Computed properties of Sr2CuFeO3Se (P4/nmm)

This crystal was derived from Ca2CuFeO3Se (P4/nmm) by replacing Ca by Sr.

We optimised the atoms and lattice with plane-wave PBEsol in VASP, keeping the symmetry. For comparison we relaxed it with the machine-learned potential PET-OMat-S.

Computing times, on virtual CPUs of a shared AMD EPYC server
Method | k-points | One run
PBEsol (VASP) | 9×9×2 | not given
r2SCAN (VASP) | 9×9×2 | not given
HSE06 (VASP) | 5×5×1 | not given
PET-OMat-S | n/a | under 1 s on 1 CPU
PBEsol+DMFT (w2dynamics) | 10×10×2 | 18 min on 8 CPUs
One run is the wall time to compute the 16-atom cell from scratch, at fixed geometry with those k-points, plus any analysis of its bands, orbitals and charges, which differs between methods. DMFT's k-points and times are for primitive cells, which can have fewer atoms, and one run covers its bands and all the iterations of its loop.

Bulk Sr2CuFeO3Se was computed with parallel spins. At its relaxed geometry under PBEsol, one antiparallel start ends within 15 meV per magnetic atom, so the true order is left open.

The crystal is tetragonal (P4/nmm). Its primitive cell in extended XYZ format, in Å:
16
Lattice="3.8816 0 0 0 3.8816 0 0 0 15.894" pbc="T T T"
O 1.941 0 9.018
O 0 1.941 6.876
O 0 0 4.681
O 1.941 1.941 11.213
O 1.941 1.941 4.681
O 0 0 11.213
Sr 1.941 0 3.062
Sr 0 1.941 12.832
Sr 1.941 0 6.571
Sr 0 1.941 9.323
Fe 1.941 0 10.928
Fe 0 1.941 4.967
Cu 0 0 0
Cu 1.941 1.941 0
Se 1.941 0 14.362
Se 0 1.941 1.532

Property | PBEsol | PET-OMat-S
Formation energy (eV/atom) | −1.844 | n/a
Spin moment per atom (μB) | 0.53 | n/a
Volume per atom (Å³) | 14.97 | 15.96
Bulk modulus (GPa) | n/a | 85

It has no band gap in PBEsol, and the states at the Fermi level are mainly Fe d. Dynamical mean-field theory (PBEsol+DMFT in w2dynamics; U = 7.2 eV and J = 0.82 eV on Fe d; a static U of 8 eV on O p and 3 eV on Se p) describes the paramagnet at 600 K. Such results depend on U and J, and a gap is typically 0.6 eV off. The paramagnet is an insulator, whose gap is set by a wide band with few states. It has a gap of about 1.7 eV and unscreened d moments of up to 4.6 μB.

The measured lattice constant a is 3.93759 Å at 300 K (Smyth et al., 2026), while PBEsol gives 3.882 Å. The measured lattice constant c is 15.9708 Å at 300 K (Smyth et al., 2026), while PBEsol gives 15.894 Å. The measured volume per atom is 15.48 Å³ at 300 K (Smyth et al., 2026), while PBEsol gives 14.97 Å³. The measured ordered moment of Fe is 4.07 μB at 2 K (Smyth et al., 2026; it includes the orbital moment), while PBEsol gives 3.40 μB.

At 0 K, PET-OMat-S finds no imaginary vibration in a supercell of 64 atoms.